Computed properties of VReS3Se (P3m1)

VReS3Se was modelled from MoReS3Se (P3m1; itself made from MoS2 by substitution) by replacing Mo by W, then replacing W by V.

GPAW relaxed the cell in PBE+D3(BJ), with GPAW's PBE PAW data sets, plane waves to 500 eV, Gaussian smearing of 0.1 eV, D3(BJ) dispersion. That geometry also served for rev-vdW-DF2 (VASP).

Computing times, on virtual CPUs of a shared server
Method | k-points | One run
PBE+D3(BJ) (GPAW) | 13×13×3 | 2 min on 6 CPUs
rev-vdW-DF2 (VASP) | 13×13×3 | not given
One run is the wall time to compute the 6-atom cell from scratch, at fixed geometry with those k-points, plus any analysis of its bands, orbitals and charges, which differs between methods.

A machine-learned potential finds that this structure, once disturbed, distorts and gains at least 23 meV per atom. The density of states is a broadened average over interpolated bands, and can be 20% or more from the value at the Fermi level itself. The formation energy's elemental references include the S8 molecule. Bulk VReS3Se was computed with parallel spins. At its relaxed geometry under PBE+D3(BJ), one antiparallel start ends within 15 meV per magnetic atom, so the true order is left open.

The crystal is trigonal (P3m1). Its primitive cell in extended XYZ format, in Å:
6
Lattice="3.2058 0 0 -1.6029 2.7763 0 0 0 11.6588" pbc="T T T"
S 1.603 0.925 7.185
S 0 1.851 4.459
S 1.603 0.925 10.207
Se 0 1.851 1.393
V 1.603 0.925 3.034
Re 0 1.851 8.698

Formation energy (eV/atom): PBE+D3(BJ) gives −0.641
Spin moment per atom (μB): PBE+D3(BJ) gives 0.16, rev-vdW-DF2 gives 0.13
Volume per atom (Å³): PBE+D3(BJ) gives 17.29
Density of states at E_F (states/eV per atom): PBE+D3(BJ) gives 0.73, rev-vdW-DF2 gives 0.82

It has no band gap in PBE+D3(BJ), and the states at the Fermi level are mainly Re d and V d.